Relaxed structures: Ba2ScPd4Sb3

One point defect at a time was put into Ba2ScPd4Sb3: Pd vacancy (site 2 of 3); Sb vacancy (4-fold site); Ba vacancy. The perfect cell has 30 atoms. Its lattice was held, and the atoms relaxed.

Ba2ScPd4Sb3 (P-4m2), relaxed in PBEsol:
{"group": "P-4m2", "cell": {"a": 4.61, "c": 10.993}, "sites": [["Ba", "2g", 0, 0.5, 0.7384], ["Pd", "1c", 0.5, 0.5, 0.5], ["Pd", "1d", 0, 0, 0.5], ["Pd", "2g", 0, 0.5, 0.1306], ["Sb", "1b", 0.5, 0.5, 0], ["Sb", "2g", 0, 0.5, 0.3747], ["Sc", "1a", 0, 0, 0]]}

A neutral Pd vacancy (site 2 of 3) in Ba2ScPd4Sb3 (P-4m2), 30-atom cell, relaxed in r2SCAN:
{"group": "C222", "cell": {"a": 6.583, "b": 19.748, "c": 11.167}, "sites": [["Ba", "4k", 0.25, 0.25, 0.7405], ["Ba", "8l", 0.2472, 0.0812, 0.2697], ["Pd", "2c", 0, 0.5, 0.5], ["Pd", "4h", 0, 0.1699, 0.5], ["Pd", "4h", 0, 0.3293, 0.5], ["Pd", "4k", 0.25, 0.25, 0.1271], ["Pd", "8l", 0.2482, 0.4168, 0.8665], ["Sb", "2b", 0, 0.5, 0], ["Sb", "4g", 0, 0.1654, 0], ["Sb", "4k", 0.25, 0.25, 0.3708], ["Sb", "8l", 0.2481, 0.4147, 0.6216], ["Sc", "2a", 0, 0, 0], ["Sc", "4g", 0, 0.3357, 0]]}

A neutral Pd vacancy (site 2 of 3) in Ba2ScPd4Sb3 (P-4m2), 30-atom cell, relaxed in PBEsol:
{"group": "C222", "cell": {"a": 6.52, "b": 19.559, "c": 10.993}, "sites": [["Ba", "4k", 0.25, 0.25, 0.7414], ["Ba", "8l", 0.2496, 0.0816, 0.2674], ["Pd", "2c", 0, 0.5, 0.5], ["Pd", "4h", 0, 0.1704, 0.5], ["Pd", "4h", 0, 0.33, 0.5], ["Pd", "4k", 0.25, 0.25, 0.1268], ["Pd", "8l", 0.2488, 0.417, 0.8658], ["Sb", "2b", 0, 0.5, 0], ["Sb", "4g", 0, 0.1653, 0], ["Sb", "4k", 0.25, 0.25, 0.3698], ["Sb", "8l", 0.2477, 0.0844, 0.6204], ["Sc", "2a", 0, 0, 0], ["Sc", "4g", 0, 0.3355, 0]]}

A neutral Sb vacancy (4-fold site) in Ba2ScPd4Sb3 (P-4m2), 30-atom cell, relaxed in r2SCAN:
{"group": "C222", "cell": {"a": 6.583, "b": 19.748, "c": 11.167}, "sites": [["Ba", "4k", 0.25, 0.25, 0.7341], ["Ba", "8l", 0.2491, 0.0837, 0.2616], ["Pd", "2c", 0, 0.5, 0.5], ["Pd", "2d", 0, 0, 0.5], ["Pd", "4h", 0, 0.1631, 0.5], ["Pd", "4h", 0, 0.3353, 0.5], ["Pd", "4k", 0.25, 0.25, 0.1322], ["Pd", "8l", 0.2401, 0.0871, 0.8682], ["Sb", "4g", 0, 0.1675, 0], ["Sb", "4k", 0.25, 0.25, 0.379], ["Sb", "8l", 0.2467, 0.4184, 0.6261], ["Sc", "2a", 0, 0, 0], ["Sc", "4g", 0, 0.3321, 0]]}

A neutral Sb vacancy (4-fold site) in Ba2ScPd4Sb3 (P-4m2), 30-atom cell, relaxed in PBEsol:
{"group": "C222", "cell": {"a": 6.52, "b": 19.559, "c": 10.993}, "sites": [["Ba", "4k", 0.25, 0.25, 0.736], ["Ba", "8l", 0.2486, 0.0838, 0.2603], ["Pd", "2c", 0, 0.5, 0.5], ["Pd", "2d", 0, 0, 0.5], ["Pd", "4h", 0, 0.1627, 0.5], ["Pd", "4h", 0, 0.3356, 0.5], ["Pd", "4k", 0.25, 0.25, 0.1327], ["Pd", "8l", 0.2439, 0.0858, 0.87], ["Sb", "4g", 0, 0.1673, 0], ["Sb", "4k", 0.25, 0.25, 0.3791], ["Sb", "8l", 0.2468, 0.4184, 0.6272], ["Sc", "2a", 0, 0, 0], ["Sc", "4g", 0, 0.3319, 0]]}

A neutral Ba vacancy in Ba2ScPd4Sb3 (P-4m2), 30-atom cell, relaxed in r2SCAN:
29
Lattice="4.6547 4.6547 0 -4.6547 9.3095 0 0 0 11.1667" pbc="T T T"
Sb 2.305 6.974 0.016
Sb -2.305 11.645 0.016
Sc 0.016 0.144 0.13
Sc -0.016 4.511 0.13
Pd 2.327 4.655 1.462
Pd -2.281 9.307 1.465
Pd 2.281 9.312 1.465
Ba 0.001 6.995 2.93
Ba -0.001 11.624 2.93
Sb 2.327 4.655 4.144
Sb -2.273 4.596 4.19
Sb -2.382 9.368 4.19
Pd 0 9.309 5.549
Pd 2.334 2.384 5.566
Pd 4.605 4.639 5.55
Pd 0.05 4.67 5.55
Pd 2.321 6.925 5.566
Pd -2.327 6.982 5.553
Sb 0 2.327 6.94
Sb 0 6.989 6.955
Sb 0 11.63 6.955
Ba -2.315 4.655 8.226
Ba -2.34 9.31 8.226
Ba 2.327 4.655 8.275
Pd 0 2.327 9.696
Pd -0.003 6.944 9.723
Pd 0.003 11.675 9.723
Sc 0 9.309 11.138
Sb -2.327 6.982 11.154

A neutral Ba vacancy in Ba2ScPd4Sb3 (P-4m2), 30-atom cell, relaxed in PBEsol:
29
Lattice="4.6101 4.6101 0 -4.6101 9.2202 0 0 0 10.9929" pbc="T T T"
Sb 2.288 6.912 0.014
Sb -2.288 11.529 0.014
Sc 0.02 0.121 0.118
Sc -0.02 4.489 0.118
Pd 2.305 4.61 1.422
Pd -2.257 9.215 1.444
Pd 2.257 9.225 1.444
Ba -0.002 6.932 2.871
Ba 0.002 11.508 2.871
Sb -2.245 4.548 4.126
Sb 2.305 4.61 4.06
Sb -2.365 9.283 4.126
Pd 2.32 2.368 5.485
Pd 0.056 4.632 5.474
Pd 4.554 4.588 5.474
Pd -2.305 6.915 5.466
Pd 2.29 6.852 5.485
Pd 0 9.22 5.462
Sb 0 2.305 6.832
Sb -0.005 6.924 6.859
Sb 0.005 11.516 6.859
Ba -2.292 4.607 8.11
Ba -2.318 9.223 8.11
Ba 2.305 4.61 8.164
Pd 0 2.305 9.539
Pd -0.003 6.874 9.568
Pd 0.003 11.566 9.568
Sb -2.305 6.915 10.981
Sc 0 9.22 10.959
